Relaxed structures: BaMoO4

In BaMoO4, one Mo atom in 4 was replaced by Ge or Ir. All runs used one cell of 24 atoms, in which the atoms and the lattice relaxed.

BaMoO4 (C2/c), relaxed in r2SCAN (VASP):
{"group": "C2/c", "cell": {"a": 7.946, "b": 12.729, "c": 5.619, "beta": 135.0}, "sites": [["Ba", "4e", 0, 0.125, 0.75], ["Mo", "4e", 0, 0.375, 0.25], ["O", "8f", 0.122, 0.2971, 0.1399], ["O", "8f", 0.2321, 0.4528, 0.6041]]}

BaMoO4 (C2/c), relaxed in PBEsol (VASP):
{"group": "C2/c", "cell": {"a": 7.885, "b": 12.609, "c": 5.576, "beta": 135.0}, "sites": [["Ba", "4e", 0, 0.125, 0.75], ["Mo", "4e", 0, 0.375, 0.25], ["O", "8f", 0.1247, 0.2965, 0.1416], ["O", "8f", 0.233, 0.4536, 0.6077]]}

BaMoO4 (started in C2/c), relaxed in optPBE-vdW (VASP):
{"group": "I4_1/a", "origin": 2, "cell": {"a": 5.65, "c": 12.909}, "sites": [["Ba", "4b", 0, 0.25, 0.625], ["Mo", "4a", 0, 0.25, 0.125], ["O", "16f", 0.1196, 0.0156, 0.2023]]}

BaMoO4 (started in C2/c), relaxed in revTPSS (VASP):
{"group": "I4_1/a", "origin": 2, "cell": {"a": 5.626, "c": 12.765}, "sites": [["Ba", "4a", 0, 0.25, 0.125], ["Mo", "4b", 0, 0.25, 0.625], ["O", "16f", 0.1224, 0.4831, 0.703]]}

Ge substituting for Mo in BaMoO4 (C2/c), 1 in 4, spin-polarized, relaxed in r2SCAN (VASP):
24
Lattice="-2.7822 -2.8186 -6.3627 2.7822 2.8186 -6.3627 5.5947 -5.6673 0" pbc="T T T"
Mo 2.781 -2.829 -12.694
Ba 0.013 -0.003 -12.685
O 4.106 -4.98 -10.512
O 1.512 -0.813 -10.529
Mo 2.805 -5.66 -9.514
Ba 0.008 -2.826 -9.512
O 3.393 -1.364 -8.68
O 2.187 1.349 -8.68
O 3.474 -6.971 -8.52
O 2.135 -4.349 -8.52
O 4.989 -4.369 -7.37
O 0.707 -1.315 -7.302
Ba 2.785 -2.831 -6.323
Mo 0.016 -0.005 -6.331
O 4.26 -6.329 -5.383
O 1.349 -4.99 -5.383
O 4.273 -0.733 -5.352
O 1.307 0.718 -5.352
O 1.286 -2.02 -4.166
O 4.286 -3.521 -4.149
Ge 0.008 -2.826 -3.323
Ba 2.805 -5.66 -3.205
O 3.403 -4.132 -1.007
O 2.091 -1.519 -0.939

Ge substituting for Mo in BaMoO4 (C2/c), 1 in 4, spin-polarized, relaxed in PBEsol (VASP):
24
Lattice="-2.7759 -2.7865 -6.3068 2.7759 2.7865 -6.3068 5.5568 -5.578 0" pbc="T T T"
O 4.081 -4.894 -10.447
O 1.501 -0.775 -10.437
Mo 2.78 -5.577 -9.451
Ba 0.001 -2.788 -9.433
O 3.429 -1.35 -8.559
O 2.126 1.348 -8.559
O 3.459 -6.879 -8.454
O 2.101 -4.275 -8.454
O 4.905 -4.285 -7.3
O 0.69 -1.314 -7.263
Mo 0.009 -5.56 -6.282
Ba 2.774 -2.752 -6.299
Mo -0.006 -0.015 -6.282
Ba 2.78 2.749 -6.299
O 4.214 -6.273 -5.337
O 1.346 -4.88 -5.337
O 4.266 -0.692 -5.29
O 1.288 0.69 -5.29
O 4.255 -3.473 -4.141
O 1.278 -2.014 -4.131
Ba 2.78 -5.577 -3.169
Ge 0.001 -2.788 -3.198
O 3.43 -4.082 -0.993
O 2.089 -1.475 -0.956

Ir substituting for Mo in BaMoO4 (C2/c), 1 in 4, spin-polarized, relaxed in r2SCAN (VASP):
24
Lattice="-2.8072 -2.8106 -6.3891 2.8072 2.8106 -6.3891 5.624 -5.6309 0" pbc="T T T"
O 4.088 -4.913 -10.585
O 1.305 -0.588 -10.428
Mo 2.814 -5.628 -9.577
Ba 0.002 -2.813 -9.521
O 3.394 -1.508 -8.767
O 3.527 -6.902 -8.567
O 2.101 -4.355 -8.567
O 5.015 -4.314 -7.401
O 0.733 -1.316 -7.334
Ba 2.855 -2.828 -6.393
Ba 8.388 -2.807 -6.393
Mo 0.014 -0.002 -6.385
Mo 5.605 -0.003 -6.385
O 4.296 -6.316 -5.449
O 1.332 -4.941 -5.449
O 4.316 -0.666 -5.359
O 1.303 0.661 -5.359
O 4.348 -3.533 -4.196
O 1.507 -2.227 -4.039
Ba 2.814 -5.628 -3.253
Ir 0.002 -2.813 -3.207
O -0.582 -1.307 -2.378
O 3.421 -4.132 -1.012
O 2.079 -1.499 -0.945

Ir substituting for Mo in BaMoO4 (C2/c), 1 in 4, spin-polarized, relaxed in PBEsol (VASP):
24
Lattice="-2.785 -2.7885 -6.3355 2.785 2.7885 -6.3355 5.5807 -5.5876 0" pbc="T T T"
O 4.061 -4.861 -10.508
O 1.266 -0.579 -10.324
Mo 2.793 -5.585 -9.499
Ba 0.003 -2.791 -9.438
O 3.363 -1.524 -8.71
O 3.514 -6.853 -8.487
O 2.072 -4.317 -8.487
O 4.968 -4.274 -7.35
O 0.738 -1.317 -7.271
Ba 2.834 -2.806 -6.339
Ba 8.322 -2.787 -6.339
Mo 0.01 -0.003 -6.331
Mo 5.566 -0.003 -6.331
O 4.248 -6.279 -5.4
O 1.338 -4.891 -5.4
O 4.28 -0.67 -5.303
O 1.296 0.665 -5.303
O 4.31 -3.521 -4.172
O 1.524 -2.215 -3.989
Ba 2.793 -5.585 -3.228
Ir 0.003 -2.791 -3.181
O -0.573 -1.27 -2.375
O 3.403 -4.108 -1.014
O 2.052 -1.477 -0.936

Ir substituting for Mo in BaMoO4 (C2/c), 1 in 4, spin-polarized, relaxed in optPBE-vdW (VASP):
24
Lattice="-2.8215 -2.8264 -6.477 2.8215 2.8264 -6.477 5.6559 -5.6659 0" pbc="T T T"
O 4.119 -4.95 -10.724
O 1.271 -0.554 -10.544
Mo 2.831 -5.663 -9.706
Ba 0.003 -2.83 -9.645
O 3.374 -1.557 -8.925
O 3.541 -6.951 -8.686
O 2.121 -4.374 -8.686
O 5.074 -4.335 -7.503
O 0.731 -1.35 -7.414
Ba 2.881 -2.848 -6.481
Ba 8.424 -2.824 -6.481
Mo 0.017 -0.009 -6.473
Mo 5.632 0.002 -6.473
O 4.3 -6.339 -5.541
O 1.363 -4.987 -5.541
O 4.33 -0.653 -5.432
O 1.32 0.646 -5.432
O 4.365 -3.549 -4.247
O 1.557 -2.279 -4.067
Ba 2.831 -5.663 -3.304
Ir 0.003 -2.83 -3.258
O -0.546 -1.276 -2.448
O 3.41 -4.163 -1.026
O 2.097 -1.483 -0.937

Ir substituting for Mo in BaMoO4 (C2/c), 1 in 4, spin-polarized, relaxed in revTPSS (VASP):
24
Lattice="-2.809 -2.8128 -6.416 2.809 2.8128 -6.416 5.6294 -5.637 0" pbc="T T T"
O 4.097 -4.915 -10.635
O 1.279 -0.566 -10.454
Mo 2.818 -5.634 -9.62
Ba 0.003 -2.816 -9.556
O 3.373 -1.536 -8.825
O 3.534 -6.913 -8.602
O 2.101 -4.355 -8.602
O 5.027 -4.31 -7.437
O 0.733 -1.328 -7.356
Ba 2.86 -2.834 -6.42
Ba 8.393 -2.809 -6.42
Mo 0.012 -0.001 -6.411
Mo 5.612 -0.004 -6.411
O 4.284 -6.318 -5.477
O 1.351 -4.951 -5.477
O 4.316 -0.666 -5.375
O 1.307 0.66 -5.375
O 4.347 -3.54 -4.218
O 1.536 -2.252 -4.038
Ba 2.818 -5.634 -3.271
Ir 0.003 -2.816 -3.223
O -0.559 -1.282 -2.409
O 3.417 -4.145 -1.021
O 2.081 -1.49 -0.94
